Hexagonal In2LuAlO6 from first principles

This crystal was derived from La2ScAlO6 (P-6m2; itself made from YAlO3 by substitution) by replacing La by In, then replacing Sc by Lu.

We optimised the atoms and lattice with plane-wave PBEsol in VASP, keeping the symmetry. We then ran the hybrid HSE06 (VASP) on the result. For comparison we relaxed it with the machine-learned potential MACE-MPA-0.

Computing times, on virtual CPUs of a shared server
Method | k-points | One run
PBEsol (VASP) | 9×9×2 | 1.7 min on 1 CPU
HSE06 (VASP) | 5×5×1 | 11 min on 2 CPUs
MACE-MPA-0 | n/a | under 1 s on 1 CPU
One run is the wall time to compute the 10-atom cell from scratch, at fixed geometry with those k-points, plus any analysis of its bands, orbitals and charges, which differs between methods.

PBEsol (VASP): With the Lu_3 pseudopotential, Lu's bonds to O and F come out up to about 1% shorter than in all-electron runs with the same functional, and volumes up to 4% smaller.

The crystal is hexagonal (P-6m2). Its primitive cell in POSCAR format:
In2LuAlO6
1.0
1.7208 2.9805 0
-3.4416 0 0
0 0 12.1238
O Al Lu In
6 1 1 2
Direct
0.6667 0.3333 0.6821
0 0 0.1514
0 0 0.8486
0.6667 0.3333 0.3179
0.3333 0.6667 0.5
0.3333 0.6667 0
0 0 0
0.6667 0.3333 0.5
0.3333 0.6667 0.7676
0.3333 0.6667 0.2324

Lu has 5 O at 1.99 to 2.21 Å; Al has 5 O at 1.84 to 1.99 Å; In has 6 O at 2.22 to 2.24 Å.

At 0 K, PBEsol finds no imaginary vibration at the zone centre.

Property | Method and value
Band gap (eV) | PBEsol gives 1.83, HSE06 gives 3.49
Formation energy (eV/atom) | PBEsol gives −2.444, MACE-MPA-0 gives −2.505
Volume per atom (Å³) | PBEsol gives 12.44, MACE-MPA-0 gives 12.85
Mean static permittivity | PBEsol gives 19.7
Bulk modulus (GPa) | PBEsol gives 172, MACE-MPA-0 gives 162
Harmonic-mean electron mass (m_e) | PBEsol gives 0.248
Long-wavelength refractive index | PBEsol gives 2.07
Shear modulus (GPa) | PBEsol gives 60, MACE-MPA-0 gives 60

In PBEsol the gap is indirect; the valence edge is mainly O p; the conduction edge is mainly In s and O s.